MgCd4S3TeSe (Pm)

This crystal was modelled from PbCd4S3Se2 (R3m; itself made from CdS by substitution) by replacing Pb by Mg, then replacing 50% of the Se by Te in an ordered pattern.

HSE06: hybrid DFT (VASP), gave the structure
r2SCAN: meta-GGA DFT (VASP), relaxed for itself

Computing times, on virtual CPUs of a shared AMD EPYC server
Method | k-points | One run
HSE06 (VASP) | 4×2×1 | not given
r2SCAN (VASP) | 5×3×1 | not given
GLLB-SC (GPAW) | 5×3×1 | 3.4 min on 2 CPUs
v2-sregTM (VASP) | 5×3×1 | not given
revM06 (VASP) | 3×2×1 | not given
One run is the wall time to compute the 20-atom cell from scratch, at fixed geometry with those k-points, plus any analysis of its bands, orbitals and charges, which differs between methods. Semilocal runs correct the energies, forces and stresses of HSE06 (VASP) for a coarse k-mesh, and a single run's time leaves them out.

Spin-orbit coupling is left out of the properties listed below, though the crystal holds Te. The formation energy's elemental references include the S8 molecule. The HSE06 k-mesh is coarse, which can put its gap about 0.05 eV off.

Property | HSE06 | r2SCAN
Band gap (eV) | 1.30 | 0.85
Formation energy (eV/atom) | −0.802 | −0.837
Volume per atom (Å³) | 27.57 | 27.48

In HSE06 the gap is direct in this ordered cell; the valence edge is mainly Te p; the conduction edge is mainly Cd s and S s. revM06 typically makes a semiconductor's gap 1.3 eV too wide. The hybrid revM06 in the program VASP disagrees on the band gap, giving 2.67 eV. PBEsol+D3(BJ) in the program VASP disagrees on the band gap, giving 0.33 eV.

At 0 K, the machine-learned potential PET-OMAD-S finds no imaginary vibration in a supercell of 40 atoms.

The crystal is monoclinic (Pm). Its primitive cell in fractional coordinates:
a, b, c = 4.272, 7.39, 17.634 Å; α, β, γ = 97.95°, 90°, 90°
S 0 0.9475 0.8403
S 0.5 0.4443 0.8394
S 0.5 0.0499 0.6487
S 0 0.5499 0.6493
S 0 0.1509 0.4579
S 0.5 0.6552 0.4582
Se 0 0.7486 0.2571
Se 0 0.3514 0.0449
Te 0.5 0.2558 0.254
Te 0.5 0.8466 0.0514
Cd 0 0.0048 0.9861
Cd 0.5 0.4852 0.9847
Cd 0.5 0.0967 0.7946
Cd 0 0.5985 0.796
Cd 0 0.2012 0.6041
Cd 0.5 0.7021 0.6046
Cd 0 0.802 0.4112
Cd 0.5 0.307 0.4147
Mg 0.5 0.8873 0.2101
Mg 0 0.415 0.1927